Computed properties of AuCu4Ag (F-43m)

This crystal was built from AuCu4In (F-43m) by replacing In by Ag.

How was it computed?
The geometry is from r2SCAN (our DFT code, 500 eV cutoff) under symmetry constraints. Values from the hybrid HSE06 (our DFT code), PBEsol (our DFT code) and the machine-learned potential PET-OMat-S follow a separate relaxation.

Computing times, on virtual CPUs of a shared AMD EPYC server
Method | k-points | One run
r2SCAN (our DFT code) | 9×9×9 | 32 s on 1 CPU
PBEsol (our DFT code) | 9×9×9 | 18 s on 1 CPU
r2SCAN+SOC (our DFT code) | 9×9×9 | 58 s on 1 CPU
TM (VASP) | 9×9×9 | not given
HSE06 (our DFT code) | 7×7×7 | 45 s on 4 CPUs
PET-OMat-S | n/a | under 1 s on 1 CPU
One run is the wall time to compute the 6-atom cell from scratch, at fixed geometry with those k-points, plus any analysis of its bands, orbitals and charges, which differs between methods.

HSE06 tends to make a metal's bands too wide and its moments too large, so a GGA is often nearer to measurement. The density of states is a broadened average over interpolated bands, and can be 20% or more from the value at the Fermi level itself.

What does the calculation predict?
Property | r2SCAN | HSE06 | PBEsol | PET-OMat-S
Formation energy (eV/atom) | 0.033 | 0.018 | 0.034 | 0.023
Volume per atom (Å³) | 13.49 | 13.94 | 13.22 | 13.88
Bulk modulus (GPa) | n/a | 118 | 154 | 124
Density of states at E_F (states/eV per atom) | 0.31 | 0.25 | 0.33 | n/a
Shear modulus (GPa) | n/a | 40 | n/a | 39
Debye temperature from elasticity (K) | n/a | 265 | n/a | 260
Highest phonon at Γ (cm⁻¹) | 331 | 310 | 344 | 322

It has no band gap in r2SCAN. It has none in HSE06 either.

What is known of its stability?
At 0 K, r2SCAN finds no imaginary vibration at the zone centre. In r2SCAN it is unstable against its elements.

Where are the atoms?
data_AuCu4Ag
_symmetry_space_group_name_H-M 'F-43m'
_symmetry_Int_Tables_number 216
_cell_length_a 6.867
_cell_length_b 6.867
_cell_length_c 6.867
_cell_angle_alpha 90
_cell_angle_beta 90
_cell_angle_gamma 90
loop_
_atom_site_label
_atom_site_fract_x
_atom_site_fract_y
_atom_site_fract_z
Cu1 0.125 0.125 0.625
Ag1 0.25 0.25 0.25
Au1 0 0 0